Pb4Sn2Ta2O13 (Imm2)

This crystal was built from Pb4Hf2Sb2O13 (Imm2) by replacing Hf by Sn, then replacing Sb by Ta.

Method
The geometry is from PBEsol (Quantum ESPRESSO, 80 Ry cutoff) under symmetry constraints. Single-point runs followed with the hybrid HSE06 (VASP). Values from the machine-learned potential SevenNet-l3i5 follow a separate relaxation.

Computing times, on virtual CPUs of a shared server
Method | k-points | One run
PBEsol (Quantum ESPRESSO) | 4×4×4 | 3.3 min on 16 CPUs
mBJ (VASP) | 4×4×4 | not given
HSE06 (VASP) | 2×2×2 | not given
SevenNet-l3i5 | n/a | 2.1 s on 1 CPU
One run is the wall time to compute the 21-atom cell from scratch, at fixed geometry with those k-points, plus any analysis of its bands, orbitals and charges, which differs between methods.

Spin-orbit coupling is left out of the properties listed below, though the crystal holds Pb.

Structure
data_Pb4Sn2Ta2O13
_symmetry_space_group_name_H-M 'Imm2'
_symmetry_Int_Tables_number 44
_cell_length_a 7.456
_cell_length_b 7.514
_cell_length_c 10.659
_cell_angle_alpha 90
_cell_angle_beta 90
_cell_angle_gamma 90
loop_
_atom_site_label
_atom_site_fract_x
_atom_site_fract_y
_atom_site_fract_z
O1 0 0 0.9191
O2 0 0 0.3036
O3 0.1943 0.2071 0.1248
O4 0.5 0 0.0801
O5 0 0.5 0.1841
O6 0.1887 0.3024 0.3718
O7 0 0 0.6251
Ta1 0 0.2504 0.2516
Sn1 0.2504 0 0.001
Pb1 0.2575 0 0.508
Pb2 0 0.2524 0.7527

Ta has 6 O at 1.94 to 2.01 Å; Sn has 6 O at 2.04 to 2.08 Å; Pb has 7 O at 2.29 to 2.90 Å.

Properties
Property | Method and value
Band gap (eV) | PBEsol gives 1.40, HSE06 gives 2.46
Formation energy (eV/atom) | PBEsol gives −1.967, SevenNet-l3i5 gives −1.921
Volume per atom (Å³) | PBEsol gives 14.22, SevenNet-l3i5 gives 14.80
Harmonic-mean electron mass (m_e) | PBEsol gives 0.331
Harmonic-mean hole mass (m_e) | PBEsol gives 1.25

In PBEsol the gap is indirect; the valence edge is mainly O p and Pb s.

Stability
At 0 K, SevenNet-l3i5 finds a vibration that is very soft or unstable.